Relaxed structures: SrCuBi

In SrCuBi, one Cu atom in 8 was replaced by Co, Pd or Cd. All runs used one cell of 24 atoms, in which the atoms and the lattice relaxed.

SrCuBi (P63/mmc), relaxed in vdW-DF2 (VASP):
{"group": "P6_3/mmc", "cell": {"a": 4.824, "c": 9.126}, "sites": [["Bi", "2d", "1/3", "2/3", 0.75], ["Cu", "2c", "1/3", "2/3", 0.25], ["Sr", "2a", 0, 0, 0]]}

SrCuBi (P63/mmc), relaxed in HISS (our DFT code):
{"group": "P6_3/mmc", "cell": {"a": 4.649, "c": 8.885}, "sites": [["Bi", "2d", "1/3", "2/3", 0.75], ["Cu", "2c", "1/3", "2/3", 0.25], ["Sr", "2a", 0, 0, 0]]}

SrCuBi (P63/mmc), relaxed in HSE06 (our DFT code):
{"group": "P6_3/mmc", "cell": {"a": 4.658, "c": 8.884}, "sites": [["Bi", "2c", "1/3", "2/3", 0.25], ["Cu", "2d", "1/3", "2/3", 0.75], ["Sr", "2a", 0, 0, 0]]}

Co substituting for Cu in SrCuBi (P63/mmc), 1 in 8, spin-polarized, relaxed in r2SCAN (our DFT code) (doubtful: the run may have ended in a false, metastable or unconverged electronic or spin state):
{"group": "P-6m2", "cell": {"a": 9.265, "c": 8.921}, "sites": [["Bi", "1b", 0, 0, 0.5], ["Bi", "1c", "1/3", "2/3", 0], ["Bi", "3j", 0.3308, 0.1654, 0], ["Bi", "3k", 0.5004, 0.0007, 0.5], ["Co", "1a", 0, 0, 0], ["Cu", "1d", "1/3", "2/3", 0.5], ["Cu", "3j", 0.5006, 0.0013, 0], ["Cu", "3k", 0.3333, 0.1666, 0.5], ["Sr", "2i", "2/3", "1/3", 0.2472], ["Sr", "6n", 0.1669, 0.3337, 0.2493]]}

Co substituting for Cu in SrCuBi (P63/mmc), 1 in 8, spin-polarized, relaxed in vdW-DF2 (VASP):
{"group": "P-6m2", "cell": {"a": 9.619, "c": 9.158}, "sites": [["Bi", "1a", 0, 0, 0], ["Bi", "1f", "2/3", "1/3", 0.5], ["Bi", "3j", 0.5024, 0.0048, 0], ["Bi", "3k", 0.1668, 0.3335, 0.5], ["Co", "1e", "2/3", "1/3", 0], ["Cu", "1b", 0, 0, 0.5], ["Cu", "3j", 0.1673, 0.3346, 0], ["Cu", "3k", 0.0004, 0.5002, 0.5], ["Sr", "2h", "1/3", "2/3", 0.2497], ["Sr", "6n", 0.3342, 0.1671, 0.251]]}

Pd substituting for Cu in SrCuBi (P63/mmc), 1 in 8, relaxed in r2SCAN (our DFT code):
{"group": "P-6m2", "cell": {"a": 9.251, "c": 9.009}, "sites": [["Bi", "1d", "1/3", "2/3", 0.5], ["Bi", "1e", "2/3", "1/3", 0], ["Bi", "3j", 0.1628, 0.3257, 0], ["Bi", "3k", 0.3351, 0.1675, 0.5], ["Cu", "1f", "2/3", "1/3", 0.5], ["Cu", "3j", 0.3334, 0.1667, 0], ["Cu", "3k", 0.1665, 0.3329, 0.5], ["Pd", "1c", "1/3", "2/3", 0], ["Sr", "2g", 0, 0, 0.253], ["Sr", "6n", 0.0058, 0.5029, 0.2453]]}

Pd substituting for Cu in SrCuBi (P63/mmc), 1 in 8, relaxed in PBEsol (our DFT code):
{"group": "P-6m2", "cell": {"a": 9.178, "c": 8.842}, "sites": [["Bi", "1a", 0, 0, 0], ["Bi", "1d", "1/3", "2/3", 0.5], ["Bi", "3j", 0.0018, 0.5009, 0], ["Bi", "3k", 0.3407, 0.1704, 0.5], ["Cu", "1c", "1/3", "2/3", 0], ["Cu", "3j", 0.3337, 0.1669, 0], ["Cu", "3k", 0.0003, 0.5002, 0.5], ["Pd", "1b", 0, 0, 0.5], ["Sr", "2i", "2/3", "1/3", 0.2467], ["Sr", "6n", 0.1639, 0.3278, 0.2546]]}

Pd substituting for Cu in SrCuBi (P63/mmc), 1 in 8, relaxed in vdW-DF2 (VASP):
{"group": "P-6m2", "cell": {"a": 9.635, "c": 9.199}, "sites": [["Bi", "1c", "1/3", "2/3", 0], ["Bi", "1f", "2/3", "1/3", 0.5], ["Bi", "3j", 0.3351, 0.1676, 0], ["Bi", "3k", 0.1627, 0.3254, 0.5], ["Cu", "1e", "2/3", "1/3", 0], ["Cu", "3j", 0.1663, 0.3326, 0], ["Cu", "3k", 0.3339, 0.1669, 0.5], ["Pd", "1d", "1/3", "2/3", 0.5], ["Sr", "2g", 0, 0, 0.2467], ["Sr", "6n", 0.0068, 0.5034, 0.2545]]}

Pd substituting for Cu in SrCuBi (P63/mmc), 1 in 8, relaxed in HSE06 (our DFT code):
{"group": "P-6m2", "cell": {"a": 9.309, "c": 8.981}, "sites": [["Bi", "1b", 0, 0, 0.5], ["Bi", "1e", "2/3", "1/3", 0], ["Bi", "3j", 0.1659, 0.3319, 0], ["Bi", "3k", 0.0062, 0.5031, 0.5], ["Cu", "1a", 0, 0, 0], ["Cu", "3j", 0.0004, 0.5002, 0], ["Cu", "3k", 0.1666, 0.3333, 0.5], ["Pd", "1f", "2/3", "1/3", 0.5], ["Sr", "2h", "1/3", "2/3", 0.246], ["Sr", "6n", 0.3391, 0.1696, 0.2524]]}

Cd substituting for Cu in SrCuBi (P63/mmc), 1 in 8, relaxed in r2SCAN (our DFT code):
{"group": "P-6m2", "cell": {"a": 9.371, "c": 8.949}, "sites": [["Bi", "1c", "1/3", "2/3", 0], ["Bi", "1f", "2/3", "1/3", 0.5], ["Bi", "3j", 0.3338, 0.1669, 0], ["Bi", "3k", 0.1576, 0.3151, 0.5], ["Cd", "1d", "1/3", "2/3", 0.5], ["Cu", "1e", "2/3", "1/3", 0], ["Cu", "3j", 0.1671, 0.3341, 0], ["Cu", "3k", 0.3388, 0.1694, 0.5], ["Sr", "2g", 0, 0, 0.2401], ["Sr", "6n", 0.5024, 0.0048, 0.2464]]}

Cd substituting for Cu in SrCuBi (P63/mmc), 1 in 8, relaxed in PBEsol (our DFT code):
{"group": "P-6m2", "cell": {"a": 9.327, "c": 8.693}, "sites": [["Bi", "1c", "1/3", "2/3", 0], ["Bi", "1f", "2/3", "1/3", 0.5], ["Bi", "3j", 0.3336, 0.1668, 0], ["Bi", "3k", 0.1575, 0.315, 0.5], ["Cd", "1d", "1/3", "2/3", 0.5], ["Cu", "1e", "2/3", "1/3", 0], ["Cu", "3j", 0.167, 0.334, 0], ["Cu", "3k", 0.3389, 0.1694, 0.5], ["Sr", "2g", 0, 0, 0.2404], ["Sr", "6n", 0.5026, 0.0052, 0.2465]]}

Cd substituting for Cu in SrCuBi (P63/mmc), 1 in 8, relaxed in vdW-DF2 (VASP):
{"group": "P-6m2", "cell": {"a": 9.799, "c": 9.07}, "sites": [["Bi", "1a", 0, 0, 0], ["Bi", "1f", "2/3", "1/3", 0.5], ["Bi", "3j", 0.0178, 0.5089, 0], ["Bi", "3k", 0.1665, 0.3331, 0.5], ["Cd", "1e", "2/3", "1/3", 0], ["Cu", "1b", 0, 0, 0.5], ["Cu", "3j", 0.1634, 0.3267, 0], ["Cu", "3k", 0.5007, 0.0015, 0.5], ["Sr", "2h", "1/3", "2/3", 0.2599], ["Sr", "6n", 0.3264, 0.1632, 0.2549]]}

Cd substituting for Cu in SrCuBi (P63/mmc), 1 in 8, relaxed in HSE06 (our DFT code):
{"group": "P-6m2", "cell": {"a": 9.406, "c": 8.964}, "sites": [["Bi", "1d", "1/3", "2/3", 0.5], ["Bi", "1e", "2/3", "1/3", 0], ["Bi", "3j", 0.1579, 0.3157, 0], ["Bi", "3k", 0.3332, 0.1666, 0.5], ["Cd", "1c", "1/3", "2/3", 0], ["Cu", "1f", "2/3", "1/3", 0.5], ["Cu", "3j", 0.3385, 0.1693, 0], ["Cu", "3k", 0.1669, 0.3338, 0.5], ["Sr", "2g", 0, 0, 0.2591], ["Sr", "6n", 0.5016, 0.0032, 0.2535]]}
